Tetragonal Cd2Mn2PAs from first principles

Cd2Mn2PAs was modelled from Na2Mn2PAs (P4mm; itself made from NaMnAs by substitution) by replacing Na by Cd.

How was it computed?
The geometry is from PBE (VASP, 520 eV cutoff) under symmetry constraints. Values from the machine-learned potential MACE-MPA-0 follow a separate relaxation.

Computing times, on virtual CPUs of a shared server
Method | k-points | One run
PBE (VASP) | 10×10×6 | 1.8 min on 8 CPUs
MACE-MPA-0 | n/a | under 1 s on 1 CPU
One run is the wall time to compute the 6-atom cell from scratch, at fixed geometry with those k-points, plus any analysis of its bands, orbitals and charges, which differs between methods.

The density of states is a broadened average over interpolated bands, and can be 20% or more from the value at the Fermi level itself. The formation energy's elemental references include antiferromagnetic fcc Mn and orthorhombic P. Bulk Cd2Mn2PAs was computed with one antiparallel order, which can lower its symmetry. At its relaxed geometry under PBE, the parallel order ends about 100 meV per magnetic atom higher, and no other order was tried.

Where are the atoms?
Tetragonal, P4mm (No. 99), with a = 4.141 Å, c = 6.223 Å
Cd 1b (1/2, 1/2, 0.661), 1a (0, 0, 0.350)
P 1a (0, 0, 0.789)
Mn 2c (0, 1/2, 0.988)
As 1b (1/2, 1/2, 0.225)

What is known of its stability?
At 0 K, MACE-MPA-0 finds almost no stiffness against one strain.

What does the calculation predict?
Formation energy (eV/atom): PBE gives −0.106, MACE-MPA-0 gives −0.102
Volume per atom (Å³): PBE gives 17.78, MACE-MPA-0 gives 16.92
Density of states at E_F (states/eV per atom): PBE gives 0.69

It has no band gap in PBE, and the states at the Fermi level are mainly Mn d.